Crystal record: Zr3HfTi2Pd6 (Cmmm)

This crystal was modelled from ZrTiPd2 (P4/mmm) by replacing 33.3% of the Ti by Hf in an ordered pattern.

r2SCAN: meta-GGA DFT (our DFT code), gave the structure
HSE06: hybrid DFT (our DFT code), relaxed for itself
PBEsol: plane-wave DFT (our DFT code), relaxed for itself
PET-MAD-S 1.6: machine-learned potential, relaxed for itself

Computing times, on virtual CPUs of a shared AMD EPYC server
Method | k-points | One run
r2SCAN (our DFT code) | 8×8×5 | 90 s on 1 CPU
PBEsol (our DFT code) | 8×8×5 | 74 s on 1 CPU
MS-PBEl (VASP) | 8×8×5 | not given
r2SCAN+SOC (our DFT code) | 8×8×5 | 85 s on 4 CPUs
HSE06 (our DFT code) | 8×8×5 | 39 s on 16 CPUs
PET-MAD-S 1.6 | n/a | under 1 s on 1 CPU
One run is the wall time to compute the 12-atom cell from scratch, at fixed geometry with those k-points, plus any analysis of its bands, orbitals and charges, which differs between methods.

r2SCAN: This metal's shear constants change too much with the k-mesh or smearing to give. HSE06 tends to make a metal's bands too wide and its moments too large, so a GGA is often nearer to measurement. The density of states is a broadened average over interpolated bands, and can be 20% or more from the value at the Fermi level itself.

Method | Formation energy (eV/atom) | Volume per atom (Å³) | Bulk modulus (GPa) | Density of states within 0.4 eV of E_F (states/eV per atom)
r2SCAN | −0.589 | 17.52 | 150 | 0.93
HSE06 | −0.663 | 17.54 | n/a | 0.68
PBEsol | −0.594 | 17.06 | 154 | 1.03
PET-MAD-S 1.6 | −0.568 | 17.50 | n/a | n/a

It has no band gap in r2SCAN. It has none in HSE06 either.

At 0 K, PBEsol finds no imaginary vibration at the zone centre, though PET-MAD-S 1.6 finds almost no stiffness against one strain.

The crystal is orthorhombic (Cmmm). Its primitive cell in POSCAR format:
Zr3HfTi2Pd6
1.0
3.1467 3.1467 0
-6.2991 3.1524 0
0 0 7.07
Hf Ti Zr Pd
1 2 3 6
Direct
0 0 0.5
0.3332 0.6663 0.5
0.6668 0.3337 0.5
0 0 0
0.3333 0.6666 0
0.6667 0.3334 0
0.5 0 0.2804
0.8278 0.6556 0.2859
0.1722 0.3444 0.2859
0.5 0 0.7196
0.8278 0.6556 0.7141
0.1722 0.3444 0.7141